Relaxed structures: Cu4Ga3AlO8

The amount of N in Cu4Ga3AlO8 was varied, by putting it in place of one O atom (site 1 of 4) in cells of 64 and 16 atoms. In each cell the atoms and the lattice relaxed.

Cu4Ga3AlO8 (P-3m1), relaxed in r2SCAN (our DFT code):
{"group": "P-3m1", "cell": {"a": 2.935, "c": 22.813}, "sites": [["Al", "1b", 0, 0, 0.5], ["Cu", "2d", "1/3", "2/3", 0.3775], ["Cu", "2d", "1/3", "2/3", 0.8742], ["Ga", "1a", 0, 0, 0], ["Ga", "2c", 0, 0, 0.2516], ["O", "2d", "1/3", "2/3", 0.2963], ["O", "2d", "1/3", "2/3", 0.4588], ["O", "2d", "1/3", "2/3", 0.793], ["O", "2d", "1/3", "2/3", 0.9554]]}

Cu4Ga3AlO8 (P-3m1), relaxed in optPBE-vdW (VASP):
{"group": "P-3m1", "cell": {"a": 2.986, "c": 23.167}, "sites": [["Al", "1b", 0, 0, 0.5], ["Cu", "2d", "1/3", "2/3", 0.3778], ["Cu", "2d", "1/3", "2/3", 0.8741], ["Ga", "1a", 0, 0, 0], ["Ga", "2c", 0, 0, 0.2518], ["O", "2d", "1/3", "2/3", 0.2965], ["O", "2d", "1/3", "2/3", 0.4593], ["O", "2d", "1/3", "2/3", 0.7928], ["O", "2d", "1/3", "2/3", 0.9554]]}

Cu4Ga3AlO8 (P-3m1), relaxed in HSE06 (our DFT code):
{"group": "P-3m1", "cell": {"a": 2.948, "c": 22.794}, "sites": [["Al", "1b", 0, 0, 0.5], ["Cu", "2d", "1/3", "2/3", 0.3774], ["Cu", "2d", "1/3", "2/3", 0.8742], ["Ga", "1a", 0, 0, 0], ["Ga", "2c", 0, 0, 0.2516], ["O", "2d", "1/3", "2/3", 0.2961], ["O", "2d", "1/3", "2/3", 0.4589], ["O", "2d", "1/3", "2/3", 0.7928], ["O", "2d", "1/3", "2/3", 0.9556]]}

Cu4Ga3AlO8 (P-3m1), relaxed in HSE12 (our DFT code):
{"group": "P-3m1", "cell": {"a": 2.941, "c": 22.745}, "sites": [["Al", "1b", 0, 0, 0.5], ["Cu", "2d", "1/3", "2/3", 0.3774], ["Cu", "2d", "1/3", "2/3", 0.8742], ["Ga", "1a", 0, 0, 0], ["Ga", "2c", 0, 0, 0.2516], ["O", "2d", "1/3", "2/3", 0.296], ["O", "2d", "1/3", "2/3", 0.4589], ["O", "2d", "1/3", "2/3", 0.7928], ["O", "2d", "1/3", "2/3", 0.9556]]}

N substituting for O (site 1 of 4) in Cu4Ga3AlO8 (P-3m1), 3.12% N, spin-polarized, relaxed in r2SCAN (our DFT code):
{"group": "P3m1", "cell": {"a": 5.88, "c": 22.784}, "sites": [["Al", "1b", "1/3", "2/3", 0.5], ["Al", "3d", 0.3333, 0.1667, 0.5001], ["Cu", "1a", 0, 0, 0.3774], ["Cu", "1a", 0, 0, 0.8751], ["Cu", "1c", "2/3", "1/3", 0.1238], ["Cu", "1c", "2/3", "1/3", 0.6228], ["Cu", "3d", 0.0053, 0.5026, 0.8747], ["Cu", "3d", 0.1668, 0.3335, 0.6227], ["Cu", "3d", 0.1696, 0.3392, 0.1261], ["Cu", "3d", 0.5005, 0.0011, 0.3775], ["Ga", "1b", "1/3", "2/3", 0.0014], ["Ga", "1b", "1/3", "2/3", 0.252], ["Ga", "1b", "1/3", "2/3", 0.7484], ["Ga", "3d", 0.3268, 0.1634, 0.9976], ["Ga", "3d", 0.333, 0.1665, 0.7487], ["Ga", "3d", 0.3337, 0.1669, 0.2513], ["N", "1a", 0, 0, 0.9542], ["O", "1a", 0, 0, 0.2961], ["O", "1a", 0, 0, 0.4589], ["O", "1a", 0, 0, 0.7929], ["O", "1c", "2/3", "1/3", 0.0428], ["O", "1c", "2/3", "1/3", 0.206], ["O", "1c", "2/3", "1/3", 0.5413], ["O", "1c", "2/3", "1/3", 0.7041], ["O", "3d", 0.0003, 0.5002, 0.7934], ["O", "3d", 0.0041, 0.502, 0.955], ["O", "3d", 0.1667, 0.3333, 0.5412], ["O", "3d", 0.1668, 0.3336, 0.7039], ["O", "3d", 0.1669, 0.3338, 0.2072], ["O", "3d", 0.1687, 0.3374, 0.0464], ["O", "3d", 0.5, 0.0001, 0.4589], ["O", "3d", 0.5004, 0.0009, 0.2962]]}

N substituting for O (site 1 of 4) in Cu4Ga3AlO8 (P-3m1), 3.12% N, spin-polarized, relaxed in PBEsol (our DFT code):
{"group": "P3m1", "cell": {"a": 5.888, "c": 22.74}, "sites": [["Al", "1b", "1/3", "2/3", 0.5001], ["Al", "3d", 0.3333, 0.1667, 0.5001], ["Cu", "1a", 0, 0, 0.3775], ["Cu", "1a", 0, 0, 0.8751], ["Cu", "1c", "2/3", "1/3", 0.124], ["Cu", "1c", "2/3", "1/3", 0.6227], ["Cu", "3d", 0.0054, 0.5027, 0.8746], ["Cu", "3d", 0.1667, 0.3335, 0.6225], ["Cu", "3d", 0.1705, 0.341, 0.1262], ["Cu", "3d", 0.5006, 0.0012, 0.3776], ["Ga", "1b", "1/3", "2/3", 0.0013], ["Ga", "1b", "1/3", "2/3", 0.2523], ["Ga", "1b", "1/3", "2/3", 0.7483], ["Ga", "3d", 0.3271, 0.1636, 0.9977], ["Ga", "3d", 0.333, 0.1665, 0.7486], ["Ga", "3d", 0.3337, 0.1669, 0.2515], ["N", "1a", 0, 0, 0.9541], ["O", "1a", 0, 0, 0.2965], ["O", "1a", 0, 0, 0.4587], ["O", "1a", 0, 0, 0.7931], ["O", "1c", "2/3", "1/3", 0.0431], ["O", "1c", "2/3", "1/3", 0.2058], ["O", "1c", "2/3", "1/3", 0.5414], ["O", "1c", "2/3", "1/3", 0.7037], ["O", "3d", 0.0003, 0.5002, 0.7934], ["O", "3d", 0.0039, 0.5019, 0.9547], ["O", "3d", 0.1667, 0.3333, 0.5413], ["O", "3d", 0.1668, 0.3335, 0.7035], ["O", "3d", 0.167, 0.334, 0.2071], ["O", "3d", 0.1686, 0.3373, 0.0466], ["O", "3d", 0.5, 0.0001, 0.4588], ["O", "3d", 0.5005, 0.001, 0.2966]]}

N substituting for O (site 1 of 4) in Cu4Ga3AlO8 (P-3m1), 12.5% N, spin-polarized, relaxed in r2SCAN (our DFT code):
16
Lattice="2.9402 0 0 -1.4701 2.5463 0 0 0 22.8465" pbc="T T T"
O 1.47 0.849 1.072
Cu 1.47 0.849 2.889
O 1.47 0.849 4.745
Ga 0 0 5.761
O 0 1.698 6.779
Cu 0 1.698 8.63
O 0 1.698 10.487
Al 0 0 11.424
O 1.47 0.849 12.363
Cu 1.47 0.849 14.219
O 1.47 0.849 16.07
Ga 0 0 17.087
O 0 1.698 18.106
Cu 0 1.698 19.976
N 0 1.698 21.759
Ga 0 0 22.827

N substituting for O (site 1 of 4) in Cu4Ga3AlO8 (P-3m1), 12.5% N, spin-polarized, relaxed in PBEsol (our DFT code):
16
Lattice="2.9419 0 0 -1.471 2.5478 0 0 0 22.798" pbc="T T T"
O 1.471 0.849 1.077
Cu 1.471 0.849 2.883
O 1.471 0.849 4.729
Ga 0 0 5.751
O 0 1.699 6.774
Cu 0 1.699 8.615
O 0 1.699 10.462
Al 0 0 11.401
O 1.471 0.849 12.341
Cu 1.471 0.849 14.187
O 1.471 0.849 16.029
Ga 0 0 17.05
O 0 1.699 18.075
Cu 0 1.699 19.935
N 0 1.699 21.709
Ga 0 0 22.767

N substituting for O (site 1 of 4) in Cu4Ga3AlO8 (P-3m1), 12.5% N, spin-polarized, relaxed in optPBE-vdW (VASP):
16
Lattice="2.9899 0 0 -1.4949 2.5893 0 0 0 23.1912" pbc="T T T"
O 1.495 0.863 1.084
Cu 1.495 0.863 2.931
O 1.495 0.863 4.818
Ga 0 0 5.851
O 0 1.726 6.885
Cu 0 1.726 8.767
O 0 1.726 10.655
Al 0 0 11.598
O 1.495 0.863 12.541
Cu 1.495 0.863 14.428
O 1.495 0.863 16.311
Ga 0 0 17.344
O 0 1.726 18.38
Cu 0 1.726 20.281
N 0 1.726 22.089
Ga 0 0 23.162
